Tetragonal Sn2SrCaHf4O12 from first principles

Sn2SrCaHf4O12 was built from BaSrTi2O6 (P4/mmm; itself made from SrTiO3 by substitution) by replacing 50% of the Sr by Ca in an ordered pattern, then replacing Ba by Sn, then replacing Ti by Hf.

How was it computed?
The DFT code relaxed the cell in LDA, with the DFT code's soft PAW datasets, plane waves to 420 eV, Gaussian smearing of 0.1 eV. That geometry also served for the hybrid HSE06.

Computing times, on virtual CPUs of a shared Intel Xeon (Granite Rapids) server
Method | k-points | One run
LDA | 6×6×6 | 92 s on 1 CPU
r2SCAN | 6×6×6 | 2.2 min on 1 CPU
HSE06 | 3×3×3 | 2.7 min on 4 CPUs
One run is the wall time to compute the 20-atom cell from scratch, at fixed geometry with those k-points, plus any analysis of its bands, orbitals and charges, which differs between methods.

A machine-learned potential finds that this structure, once disturbed, distorts and gains at least 56 meV per atom. The HSE06 k-mesh misses a band edge, which was reached by a step of 0.44 eV along the LDA bands.

Where are the atoms?
The crystal is tetragonal (I4/mmm). Its primitive cell in POSCAR format:
Sn2SrCaHf4O12
1.0
1.828 -3.6498 -4.082
-1.828 3.6498 -4.082
7.266 3.6392 4.082
O Hf Ca Sr Sn
12 4 1 1 2
Direct
0.8962 0.8962 0.2635
0.3673 0.3673 0.2635
0 0.5 0
0.5 0 0
0.3673 0.8962 0.2635
0.8962 0.3673 0.2635
0.1327 0.1327 0.7365
0.6038 0.6038 0.7365
0.25 0.75 0.5
0.75 0.25 0.5
0.6038 0.1327 0.7365
0.1327 0.6038 0.7365
0.1252 0.6252 0.2504
0.6252 0.1252 0.2504
0.3748 0.8748 0.7496
0.8748 0.3748 0.7496
0.25 0.25 0.5
0.75 0.75 0.5
0.0364 0.0364 0.0728
0.4636 0.4636 0.9272

What is known of its stability?
At 0 K, the machine-learned potential MACE-MPA-0 finds it unstable, with imaginary vibration at the zone centre (down to 156i cm⁻¹).

What does the calculation predict?
Band gap (eV): LDA gives 2.78, HSE06 gives 3.94
Formation energy (eV/atom): LDA gives −3.152
Volume per atom (Å³): LDA gives 13.54
Harmonic-mean electron mass (m_e): LDA gives 0.452

In LDA the gap is indirect; the valence edge is mainly O p and Sn s.